Computed properties of WIn2B2 (Imm2)

WIn2B2 was derived from CrAl2B2 (Imm2; itself made from CrB4 by substitution) by replacing Cr by W, then replacing Al by In.

We optimised the atoms and lattice with plane-wave PBEsol in VASP, keeping the symmetry. For comparison we relaxed it with the machine-learned potential MACE-MPA-0.

Computing times, on virtual CPUs of a shared server
Method | k-points | One run
PBEsol (VASP) | 13×13×13 | 3.7 min on 2 CPUs
MACE-MPA-0 | n/a | under 1 s on 1 CPU
One run is the wall time to compute the 5-atom cell from scratch, at fixed geometry with those k-points, plus any analysis of its bands, orbitals and charges, which differs between methods.

The cell's proportions changed by 22% as it relaxed. The density of states is a broadened average over interpolated bands, and can be 20% or more from the value at the Fermi level itself.

data_WIn2B2
_symmetry_space_group_name_H-M 'Imm2'
_symmetry_Int_Tables_number 44
_cell_length_a 3.275
_cell_length_b 8.634
_cell_length_c 5.448
_cell_angle_alpha 90
_cell_angle_beta 90
_cell_angle_gamma 90
loop_
_atom_site_label
_atom_site_fract_x
_atom_site_fract_y
_atom_site_fract_z
B1 0 0.4005 0.2305
In1 0 0.3194 0.7985
W1 0 0 0.942

At 0 K, MACE-MPA-0 finds no imaginary vibration in a supercell of 40 atoms. In PBEsol it is unstable against its elements.

Property | PBEsol | MACE-MPA-0
Formation energy (eV/atom) | 0.500 | 0.512
Volume per atom (Å³) | 15.40 | 15.16
Bulk modulus (GPa) | n/a | 108
Density of states at E_F (states/eV per atom) | 0.33 | n/a

It has no band gap in PBEsol.